Monoclinic YScGa2N4 from first principles

YScGa2N4 was built from YScAl2N4 (P2/m; itself made from ScN by substitution) by replacing Al by Ga.

How was it computed?
LDA: plane-wave DFT (VASP), gave the structure
PET-OMat-S: machine-learned potential, relaxed for itself

Computing times, on virtual CPUs of a shared server
Method | k-points | One run
LDA (VASP) | 8×12×8 | 4.6 min on 2 CPUs
PET-OMat-S | n/a | under 1 s on 1 CPU
One run is the wall time to compute the 8-atom cell from scratch, at fixed geometry with those k-points, plus any analysis of its bands, orbitals and charges, which differs between methods.

Where are the atoms?
The crystal is monoclinic (P2/m). Its primitive cell in fractional coordinates:
a, b, c = 5.292, 3.17, 5.492 Å; α, β, γ = 90°, 110.2°, 90°
N 0.2682 0 0.7665
N 0.7318 0 0.2335
N 0.2653 0.5 0.2461
N 0.7347 0.5 0.7539
Ga 0.5 0 0.5
Ga 0.5 0.5 0
Sc 0 0 0
Y 0 0.5 0.5

Y has 6 N at 2.29 to 2.30 Å; Sc has 6 N at 2.22 to 2.24 Å; Ga has 6 N at 2.13 to 2.21 Å.

What does the calculation predict?
Property | LDA | PET-OMat-S
Band gap (eV) | 1.29 | n/a
Formation energy (eV/atom) | −1.195 | −0.875
Volume per atom (Å³) | 10.81 | 11.46
Bulk modulus (GPa) | 215 | 176
Shear modulus (GPa) | 83 | 56

In LDA the gap is nearly direct; the valence edge is mainly N p; the conduction edge is mainly Sc d and Y d.

What is known of its stability?
At 0 K, PET-OMat-S finds no imaginary vibration in a supercell of 32 atoms.